Cubic Ti3InN4 from first principles

Ti3InN4 was derived from ZrN (Fm-3m) by replacing 25% of the Zr by In in an ordered pattern, then replacing Zr by Ti.

We optimised the atoms and lattice with plane-wave PBE in our DFT code, keeping the symmetry. For comparison we relaxed it with the machine-learned potential SevenNet-l3i5 and LDA (VASP).

Computing times, on virtual CPUs of a shared Intel Xeon (Granite Rapids) server
Method | k-points | One run
PBE (our DFT code) | 9×9×9 | 23 s on 1 CPU
LDA (VASP) | 9×9×9 | not given
SevenNet-l3i5 | n/a | 1 s on 1 CPU
One run is the wall time to compute the 8-atom cell from scratch, at fixed geometry with those k-points, plus any analysis of its bands, orbitals and charges, which differs between methods.

The density of states is a broadened average over interpolated bands, and can be 20% or more from the value at the Fermi level itself.

{"space_group": "Pm-3m (No. 221)", "abc_angstrom": [4.382, 4.382, 4.382], "angles": [90, 90, 90], "sites": [["N", "1a", 0, 0, 0], ["N", "3c", 0, 0.5, 0.5], ["In", "1b", 0.5, 0.5, 0.5], ["Ti", "3d", 0, 0, 0.5]]}

Property | PBE | SevenNet-l3i5 | LDA
Formation energy (eV/atom) | −0.947 | −1.021 | −1.374
Volume per atom (Å³) | 10.52 | 10.51 | 9.99
Bulk modulus (GPa) | 237 | 280 | n/a
Density of states at E_F (states/eV per atom) | 0.48 | n/a | 0.45
Shear modulus (GPa) | 139 | 117 | n/a
Debye temperature from elasticity (K) | 714 | 659 | n/a
Highest phonon at Γ (cm⁻¹) | 609 | 600 | n/a

It has no band gap in PBE, and the states at the Fermi level are mainly Ti d.

At 0 K, PBE finds no imaginary vibration at the zone centre.